Relaxed structures: Li3Bi

In Li3Bi, every Li atom was replaced by K or Cs. Each began in the structure of Li3Bi, and the atoms and the lattice relaxed within its symmetry.

Li3Bi (Fm-3m), relaxed in r2SCAN+D3(BJ) (GPAW):
{"group": "Fm-3m", "cell": {"a": 6.634}, "sites": [["Bi", "4a", 0, 0, 0], ["Li", "4b", 0, 0, 0.5], ["Li", "8c", 0.25, 0.25, 0.25]]}

K3Bi (Fm-3m), relaxed in r2SCAN+D3(BJ) (GPAW):
{"group": "Fm-3m", "cell": {"a": 8.49}, "sites": [["Bi", "4a", 0, 0, 0], ["K", "4b", 0, 0, 0.5], ["K", "8c", 0.25, 0.25, 0.25]]}

Cs3Bi (Fm-3m), unstable to distortion according to a learned potential, relaxed in LDA (Quantum ESPRESSO):
{"group": "Fm-3m", "cell": {"a": 8.944}, "sites": [["Bi", "4a", 0, 0, 0], ["Cs", "4b", 0, 0, 0.5], ["Cs", "8c", 0.25, 0.25, 0.25]]}

Cs3Bi (Fm-3m), unstable to distortion according to a learned potential, relaxed in r2SCAN+D3(BJ) (GPAW):
{"group": "Fm-3m", "cell": {"a": 9.281}, "sites": [["Bi", "4a", 0, 0, 0], ["Cs", "4b", 0, 0, 0.5], ["Cs", "8c", 0.25, 0.25, 0.25]]}
